Relaxed structures: HfNbAg

The outermost plane of Ag on both faces of a (100) film of HfNbAg was replaced by Li, Cu or Au. The film has 15 atoms in its cell. They relaxed, at the in-plane lattice that an earlier step gave it.

A (100) film of HfNbAg, about 8 Å thick, relaxed in PBEsol:
15
Lattice="3.3809 0 0 0 9.6217 0 0 0 19.7619" pbc="T T F"
Ag 1.69 8.818 6.423
Hf 1.69 2.481 6.635
Nb 1.69 5.519 6.739
Ag 0 0.702 8.074
Nb 0 4.058 8.204
Hf 0 7.294 8.161
Hf 1.69 2.266 9.881
Nb 1.69 5.615 9.881
Ag 1.69 8.905 9.881
Nb 0 4.058 11.558
Hf 0 7.294 11.601
Ag 0 0.702 11.688
Nb 1.69 5.519 13.023
Hf 1.69 2.481 13.127
Ag 1.69 8.818 13.339

A (100) film of HfNbAg, about 8 Å thick, with Li for the outermost Ag, relaxed in PBEsol:
15
Lattice="3.3809 0 0 0 9.6217 0 0 0 19.9183" pbc="T T F"
Li 1.69 8.843 6.194
Hf 1.69 2.52 6.76
Nb 1.69 5.521 6.822
Ag 0 0.627 8.042
Nb 0 4.078 8.317
Hf 0 7.288 8.262
Hf 1.69 2.229 9.959
Nb 1.69 5.62 9.959
Ag 1.69 8.929 9.959
Nb 0 4.078 11.601
Hf 0 7.288 11.656
Ag 0 0.627 11.877
Nb 1.69 5.521 13.096
Hf 1.69 2.52 13.158
Li 1.69 8.843 13.724

A (100) film of HfNbAg, about 8 Å thick, with Cu for the outermost Ag, relaxed in PBEsol:
15
Lattice="3.3809 0 0 0 9.6217 0 0 0 19.9183" pbc="T T F"
Hf 1.69 2.477 6.724
Nb 1.69 5.559 6.83
Cu 1.69 8.748 6.779
Ag 0 0.684 8.101
Nb 0 4.068 8.271
Hf 0 7.322 8.265
Hf 1.69 2.27 9.959
Nb 1.69 5.608 9.959
Ag 1.69 8.943 9.959
Nb 0 4.068 11.647
Hf 0 7.322 11.653
Ag 0 0.684 11.818
Nb 1.69 5.559 13.088
Cu 1.69 8.748 13.139
Hf 1.69 2.477 13.194

A (100) film of HfNbAg, about 8 Å thick, with Au for the outermost Ag, relaxed in PBEsol:
15
Lattice="3.3809 0 0 0 9.6217 0 0 0 19.9183" pbc="T T F"
Au 1.69 8.77 6.603
Hf 1.69 2.454 6.692
Nb 1.69 5.52 6.817
Ag 0 0.738 8.191
Hf 0 7.319 8.227
Nb 0 4.053 8.261
Hf 1.69 2.301 9.959
Nb 1.69 5.618 9.959
Ag 1.69 8.907 9.959
Ag 0 0.738 11.728
Nb 0 4.053 11.658
Hf 0 7.319 11.692
Nb 1.69 5.52 13.101
Hf 1.69 2.454 13.226
Au 1.69 8.77 13.315
